MnFe8Pd3 (Pmmm)

The starting structure is that of Fe3Pd (Pm-3m), with 1/9 of the Fe replaced by Mn in one ordered arrangement.

Method
We optimised the atoms and lattice with plane-wave PBEsol in our DFT code, keeping the symmetry. For comparison we relaxed it with the hybrid HSE06 (our DFT code) and the machine-learned potential SevenNet-0.

Computing times, on virtual CPUs of a shared AMD EPYC server
Method | k-points | One run
PBEsol (our DFT code) | 7×7×3 | 74 s on 1 CPU
r2SCAN (our DFT code) | 7×7×3 | 81 s on 1 CPU
MS1 (VASP) | 7×7×3 | not given
HSE06 (our DFT code) | 7×7×3 | 2.3 min on 12 CPUs
SevenNet-0 | n/a | under 1 s on 1 CPU
PBEsol+DMFT (w2dynamics) | 8×8×4 | not given
One run is the wall time to compute the 12-atom cell from scratch, at fixed geometry with those k-points, plus any analysis of its bands, orbitals and charges, which differs between methods. DMFT's k-points and times are for primitive cells, which can have fewer atoms, and one run covers its bands and all the iterations of its loop.

The formation energy's elemental references include antiferromagnetic fcc Mn. HSE06 tends to make a metal's bands too wide and its moments too large, so a GGA is often nearer to measurement. Bulk MnFe8Pd3 was computed with parallel spins. At its relaxed geometry under PBEsol, the lower of two antiparallel starts ends about 20 meV per magnetic atom higher, and no other order was tried.

Structure
The crystal is orthorhombic, Pmmm (No. 47), with a = 4.037 Å, b = 4.059 Å, c = 9.171 Å. Its sites are Mn 1d (1/2, 0, 1/2); Fe 2t (1/2, 1/2, 0.327), 2r (0, 1/2, 0.165), 2s (1/2, 0, 0.166), 1f (1/2, 1/2, 0), 1g (0, 1/2, 1/2); Pd 2q (0, 0, 0.332), 1a (0, 0, 0).

Stability
At 0 K, PBEsol finds no imaginary vibration at the zone centre, though SevenNet-0 finds it unstable, with imaginary vibration at the zone centre (down to 129i cm⁻¹). In PBEsol it is unstable against its elements.

Properties
Formation energy (eV/atom): PBEsol gives 0.120, HSE06 gives −0.201, SevenNet-0 gives −0.006
Spin moment per atom (μB): PBEsol gives 2.19, HSE06 gives 2.54
Volume per atom (Å³): PBEsol gives 12.52, HSE06 gives 13.98, SevenNet-0 gives 12.94
Bulk modulus (GPa): PBEsol gives 189

It has no band gap in PBEsol, and the states at the Fermi level are mainly Fe d. It has none in HSE06 either. Local-orbital PBEsol in the program CP2K has no result, as it didn't converge within the allowed steps. Dynamical mean-field theory (PBEsol+DMFT in w2dynamics; U = 6.6 eV and J = 0.82 eV on Fe d; U = 6 eV and J = 0.76 eV on Mn d; U = 5.1 eV and J = 0.7 eV on Pd d) describes the paramagnet at 600 K. Such results depend on U and J. The paramagnet is a bad metal, in which d electrons of Mn and Fe scatter too strongly to form quasiparticles, so it has no mass enhancement. It has unscreened d moments of up to 3.6 μB.